Crystal record: LuY (Pm-3m)

This crystal was modelled from LuY (P-6m2; itself made from Lu by substitution) by relaxing it anew from the CsCl type structure.

Structure relaxed by PBEsol in the program VASP. Also run on that structure: SCAN (GPAW). Relaxed separately: the machine-learned potential SevenNet-l3i5 and PBE (GPAW).

Computing times, on virtual CPUs of a shared server
Method | k-points | One run
PBEsol (VASP) | 10×10×10 | not given
PBE (GPAW) | 10×10×10 | 47 s on 2 CPUs
SCAN (GPAW) | 10×10×10 | 97 s on 2 CPUs
SevenNet-l3i5 | n/a | under 1 s on 1 CPU
One run is the wall time to compute the 2-atom cell from scratch, at fixed geometry with those k-points, plus any analysis of its bands, orbitals and charges, which differs between methods.

A machine-learned potential finds that this structure, once disturbed, distorts and gains at least 118 meV per atom. The density of states is a broadened average over interpolated bands, and can be 20% or more from the value at the Fermi level itself. The Fermi velocity is from interpolated bands, which at times puts it 10 to 20% too low.

Property | Method and value
Formation energy (eV/atom) | PBEsol gives 0.134, SevenNet-l3i5 gives 0.072, PBE gives 0.122
Volume per atom (Å³) | PBEsol gives 29.55, SevenNet-l3i5 gives 31.16, PBE gives 31.20
Density of states at E_F (states/eV per atom) | PBEsol gives 2.09, SCAN gives 1.85, PBE gives 2.14
Highest phonon at Γ (cm⁻¹) | PBEsol gives 128, SevenNet-l3i5 gives 103
Mean Fermi velocity (10⁵ m/s) | PBEsol gives 2.7, SCAN gives 2.9, PBE gives 2.6

It has no band gap in PBEsol, and the states at the Fermi level are mainly Y d and Lu d.

At 0 K, PBEsol finds it unstable against strain. In PBEsol another structure, of space group P-6m2, lies 119 meV/atom lower.

The crystal is cubic (Pm-3m). Its primitive cell in extended XYZ format, in Å:
2
Lattice="3.8951 0 0 0 3.8951 0 0 0 3.8951" pbc="T T T"
Y 0 0 0
Lu 1.948 1.948 1.948